Y2Rh2Cu (Immm)

Y2Rh2Cu was built from Y2Ir2Cu (Immm) by replacing Ir by Rh.

Method
Our DFT code relaxed the cell in PBEsol, with our DFT code's soft PAW datasets, plane waves to 420 eV, Gaussian smearing of 0.1 eV. A copy was also relaxed with the hybrid HSE06 (our DFT code), the machine-learned potential PET-OMat-S and r2SCAN (our DFT code).

Computing times, on virtual CPUs of a shared AMD EPYC server
Method | k-points | One run
PBEsol (our DFT code) | 10×10×10 | 57 s on 1 CPU
r2SCAN (our DFT code) | 10×10×10 | 54 s on 1 CPU
v2-sregTM (VASP) | 10×10×10 | not given
HSE06 (our DFT code) | 8×8×8 | 50 s on 6 CPUs
HSEsol (our DFT code) | 8×8×8 | 60 s on 6 CPUs
PET-OMat-S | n/a | under 1 s on 1 CPU
PBEsol+DMFT (w2dynamics) | 10×10×10 | not given
One run is the wall time to compute the 5-atom cell from scratch, at fixed geometry with those k-points, plus any analysis of its bands, orbitals and charges, which differs between methods. DMFT's k-points and times are for primitive cells, which can have fewer atoms, and one run covers its bands and all the iterations of its loop.

HSE06 tends to make a metal's bands too wide and its moments too large, so a GGA is often nearer to measurement. The density of states is a broadened average over interpolated bands, and can be 20% or more from the value at the Fermi level itself.

Structure
The crystal is orthorhombic (Immm). Its primitive cell in extended XYZ format, in Å:
5
Lattice="2.848 -2.0562 -4.0074 -2.848 2.0562 -4.0074 2.848 2.0562 4.0074" pbc="T T T"
Cu 0 2.056 0
Y 0 0 -2.367
Y 0 0 -5.648
Rh 1.505 0 0
Rh 4.191 0 0

Stability
At 0 K, PBEsol finds no imaginary vibration at the zone centre.

Properties
Property | PBEsol | HSE06 | PET-OMat-S | r2SCAN
Formation energy (eV/atom) | −0.626 | −0.806 | −0.665 | −0.695
Volume per atom (Å³) | 18.77 | 19.31 | 19.57 | 19.26
Bulk modulus (GPa) | 121 | 112 | 104 | 117
Density of states at E_F (states/eV per atom) | 0.56 | 0.38 | n/a | 0.51
Shear modulus (GPa) | 36 | 35 | 33 | 34
Debye temperature from elasticity (K) | 271 | 266 | 261 | 265
Highest phonon at Γ (cm⁻¹) | 230 | 217 | 213 | 222

It has no band gap in PBEsol, and the states at the Fermi level are mainly Y d and Rh d. It has none in HSE06 or HSEsol either. Dynamical mean-field theory (PBEsol+DMFT in w2dynamics; U = 4.5 eV and J = 0.67 eV on Rh d) describes the paramagnet at 600 K. Such results depend on U and J. The paramagnet is a Fermi liquid. It has a mass enhancement of 1.0 and no large unscreened d moment.